Relaxed structures: Ta3Nb4CN6

The amount of Sb in Ta3Nb4CN6 was varied, by putting it in place of one Nb atom (site 3 of 4) in cells of 28 and 14 atoms. In each cell the atoms and the lattice relaxed.

Ta3Nb4CN6 (I4mm), relaxed in HISS:
{"group": "I4mm", "cell": {"a": 3.073, "c": 31.252}, "sites": [["C", "2a", 0, 0, 0.7151], ["N", "2a", 0, 0, 0.1415], ["N", "2a", 0, 0, 0.2867], ["N", "2a", 0, 0, 0.4338], ["N", "2a", 0, 0, 0.5758], ["N", "2a", 0, 0, 0.8514], ["N", "2a", 0, 0, 0.9957], ["Nb", "2a", 0, 0, 0.0678], ["Nb", "2a", 0, 0, 0.3623], ["Nb", "2a", 0, 0, 0.6471], ["Nb", "2a", 0, 0, 0.923], ["Ta", "2a", 0, 0, 0.2128], ["Ta", "2a", 0, 0, 0.505], ["Ta", "2a", 0, 0, 0.7819]]}

Sb substituting for Nb (site 3 of 4) in Ta3Nb4CN6 (I4mm), 12.5% Sb, relaxed in r2SCAN:
28
Lattice="3.0958 3.0958 0 3.0953 -3.0953 0 -1.5479 -1.5479 -16.1801" pbc="T T T"
N 1.548 -1.548 -16.109
N 1.548 1.548 -16.108
N 3.096 0 -14.37
N 0 0 -14.159
Nb 1.548 -1.548 -13.777
Nb 1.548 1.548 -13.776
Nb 0 0 -11.765
Sb 3.096 0 -11.733
N 1.548 -1.548 -11.194
N 1.548 1.548 -11.189
N 0 0 -9.188
N 3.096 0 -9.082
Ta 1.548 -1.548 -9.003
Ta 1.548 1.548 -9.002
C 1.548 -1.548 -6.886
C 1.548 1.548 -6.878
Ta 0 0 -6.824
Ta 3.096 0 -6.831
Nb 1.548 -1.548 -4.734
Nb 1.548 1.548 -4.733
N 0 0 -4.583
N 3.096 0 -4.565
N 1.548 -1.548 -2.527
N 1.548 1.548 -2.48
Nb 0 0 -2.253
Nb 3.096 0 -2.259
Ta 1.548 -1.548 -0.268
Ta 1.548 1.548 -0.244

Sb substituting for Nb (site 3 of 4) in Ta3Nb4CN6 (I4mm), 12.5% Sb, relaxed in PBEsol:
28
Lattice="3.0907 3.0907 0 3.0904 -3.0904 0 -1.5454 -1.5454 -15.9247" pbc="T T T"
N 1.545 -1.545 -15.872
N 1.545 1.545 -15.868
N 3.091 0 -14.119
N 0 0 -13.873
Nb 1.545 -1.545 -13.575
Nb 1.545 1.545 -13.573
Nb 0 0 -11.578
Sb 3.091 0 -11.548
N 1.545 -1.545 -11.068
N 1.545 1.545 -11.06
N 0 0 -9.07
N 3.091 0 -8.968
Ta 1.545 -1.545 -8.886
Ta 1.545 1.545 -8.883
C 1.545 -1.545 -6.767
C 1.545 1.545 -6.754
Ta 0 0 -6.726
Ta 3.091 0 -6.73
Nb 1.545 -1.545 -4.625
Nb 1.545 1.545 -4.615
N 0 0 -4.509
N 3.091 0 -4.494
N 1.545 -1.545 -2.447
N 1.545 1.545 -2.385
Nb 0 0 -2.244
Nb 3.091 0 -2.249
Ta 1.545 -1.545 -0.255
Ta 1.545 1.545 -0.208

Sb substituting for Nb (site 3 of 4) in Ta3Nb4CN6 (I4mm), 12.5% Sb, relaxed in r2SCAN+SOC:
28
Lattice="3.0942 3.0942 0 3.0937 -3.0937 0 -1.5471 -1.5471 -16.1928" pbc="T T T"
N 1.547 -1.547 -16.119
N 1.547 1.547 -16.119
N 3.094 0 -14.385
N 0 0 -14.177
Nb 1.547 -1.547 -13.787
Nb 1.547 1.547 -13.787
Nb 0 0 -11.765
Sb 3.094 0 -11.747
N 1.547 -1.547 -11.196
N 1.547 1.547 -11.191
N 0 0 -9.198
N 3.094 0 -9.087
Ta 1.547 -1.547 -9.009
Ta 1.547 1.547 -9.008
C 1.547 -1.547 -6.892
C 1.547 1.547 -6.884
Ta 0 0 -6.83
Ta 3.094 0 -6.837
Nb 1.547 -1.547 -4.741
Nb 1.547 1.547 -4.74
N 0 0 -4.586
N 3.094 0 -4.568
N 1.547 -1.547 -2.532
N 1.547 1.547 -2.486
Nb 0 0 -2.254
Nb 3.094 0 -2.26
Ta 1.547 -1.547 -0.27
Ta 1.547 1.547 -0.247

Sb substituting for Nb (site 3 of 4) in Ta3Nb4CN6 (I4mm), 12.5% Sb, relaxed in HISS:
28
Lattice="3.073 3.073 0 3.0727 -3.0727 0 -1.5365 -1.5365 -16.0107" pbc="T T T"
N 1.536 -1.536 -15.927
N 1.536 1.536 -15.924
N 3.073 0 -14.205
N 0 0 -13.998
Nb 1.536 -1.536 -13.62
Nb 1.536 1.536 -13.621
Nb 0 0 -11.677
Sb 3.073 0 -11.547
N 1.536 -1.536 -11.105
N 1.536 1.536 -11.099
N 0 0 -9.098
N 3.073 0 -9.04
Ta 1.536 -1.536 -8.906
Ta 1.536 1.536 -8.905
C 1.536 -1.536 -6.806
Ta 0 0 -6.755
Ta 3.073 0 -6.766
C 1.536 1.536 -6.799
Nb 1.536 -1.536 -4.678
Nb 1.536 1.536 -4.677
N 0 0 -4.536
N 3.073 0 -4.538
N 1.536 -1.536 -2.521
N 1.536 1.536 -2.46
Nb 0 0 -2.214
Nb 3.073 0 -2.22
Ta 1.536 -1.536 -0.267
Ta 1.536 1.536 -0.241

Sb substituting for Nb (site 3 of 4) in Ta3Nb4CN6 (I4mm), 25% Sb, relaxed in r2SCAN:
14
Lattice="0 -3.0647 0 -3.0694 0 0 1.5347 -1.5322 -17.7135" pbc="T T T"
N -0.014 -2.948 -15.996
Nb -1.549 -1.415 -15.698
Sb -0.014 -1.414 -13.073
N -1.549 -1.414 -11.581
Ta -1.549 -1.415 -9.684
N -0.014 -2.948 -9.417
C -1.549 -1.415 -7.335
Ta -0.014 -2.948 -7.199
Nb -1.549 -1.415 -5.112
N -0.014 -2.948 -4.866
N -1.549 -1.415 -2.818
Nb -0.014 -2.948 -2.536
Ta -1.549 -1.415 -0.542
N -0.014 -2.948 -0.245

Sb substituting for Nb (site 3 of 4) in Ta3Nb4CN6 (I4mm), 25% Sb, relaxed in PBEsol:
14
Lattice="0 -3.0569 0 -3.0667 0 0 1.5333 -1.5286 -17.474" pbc="T T T"
N -0.014 -2.94 -15.749
Nb -1.547 -1.412 -15.552
Sb -0.014 -1.413 -12.898
N -1.547 -1.41 -11.433
Ta -1.547 -1.412 -9.507
N -0.014 -2.94 -9.305
C -1.547 -1.412 -7.219
Ta -0.014 -2.94 -7.108
Nb -1.547 -1.412 -5.023
N -0.014 -2.94 -4.8
N -1.547 -1.412 -2.741
Nb -0.014 -2.94 -2.538
Ta -1.547 -1.412 -0.5
N -0.014 -2.94 -0.293

Sb substituting for Nb (site 3 of 4) in Ta3Nb4CN6 (I4mm), 25% Sb, relaxed in r2SCAN+SOC:
14
Lattice="0 -3.064 -0.0001 -3.0683 0 0 1.5342 -1.5326 -17.7142" pbc="T T T"
N -0.014 -2.948 -15.997
Nb -1.548 -1.416 -15.697
Sb -0.014 -1.414 -13.072
N -1.548 -1.414 -11.581
Ta -1.548 -1.415 -9.684
N -0.014 -2.947 -9.417
C -1.548 -1.415 -7.338
Ta -0.014 -2.947 -7.2
Nb -1.548 -1.415 -5.114
N -0.014 -2.947 -4.866
N -1.548 -1.415 -2.819
Nb -0.014 -2.947 -2.536
Ta -1.548 -1.415 -0.542
N -0.014 -2.947 -0.243

Sb substituting for Nb (site 3 of 4) in Ta3Nb4CN6 (I4mm), 25% Sb, relaxed in HSE06:
14
Lattice="0 -3.051 -0.0002 -3.0593 0 0 1.5297 -1.527 -17.5782" pbc="T T T"
N -0.014 -2.937 -15.857
Nb -1.544 -1.412 -15.593
Sb -0.014 -1.408 -12.972
N -1.544 -1.407 -11.504
Ta -1.544 -1.409 -9.601
N -0.014 -2.935 -9.356
C -1.544 -1.409 -7.273
Ta -0.014 -2.935 -7.144
Nb -1.544 -1.409 -5.066
N -0.014 -2.935 -4.832
N -1.544 -1.41 -2.791
Nb -0.014 -2.935 -2.519
Ta -1.544 -1.41 -0.536
N -0.014 -2.935 -0.251

Sb substituting for Nb (site 3 of 4) in Ta3Nb4CN6 (I4mm), 25% Sb, relaxed in HISS:
14
Lattice="0 -3.0442 0.0001 -3.0496 0 0 1.5248 -1.5213 -17.4255" pbc="T T T"
N -0.014 -2.926 -15.711
Nb -1.539 -1.404 -15.403
Sb -0.014 -1.408 -12.811
N -1.539 -1.408 -11.426
Ta -1.539 -1.405 -9.471
N -0.014 -2.927 -9.329
C -1.539 -1.405 -7.249
Ta -0.014 -2.927 -7.097
Nb -1.539 -1.405 -5.048
N -0.014 -2.927 -4.813
N -1.539 -1.405 -2.776
Nb -0.014 -2.927 -2.488
Ta -1.539 -1.405 -0.527
N -0.014 -2.927 -0.227
